Relaxed structures: WMo

In WMo, every W atom was replaced by Nb or Ta. Each began in the structure of WMo, and the atoms and the lattice relaxed within its symmetry.

NbMo (Pm-3m), relaxed in PBEsol (VASP):
{"group": "Pm-3m", "cell": {"a": 3.202}, "sites": [["Mo", "1a", 0, 0, 0], ["Nb", "1b", 0.5, 0.5, 0.5]]}

NbMo (Pm-3m), held on the lattice of WMo, relaxed in PBEsol (VASP):
{"group": "Pm-3m", "cell": {"a": 3.136}, "sites": [["Mo", "1a", 0, 0, 0], ["Nb", "1b", 0.5, 0.5, 0.5]]}

NbMo (Pm-3m), held on the lattice of WMo, relaxed in MS2 (GPAW):
{"group": "Pm-3m", "cell": {"a": 3.143}, "sites": [["Mo", "1a", 0, 0, 0], ["Nb", "1b", 0.5, 0.5, 0.5]]}
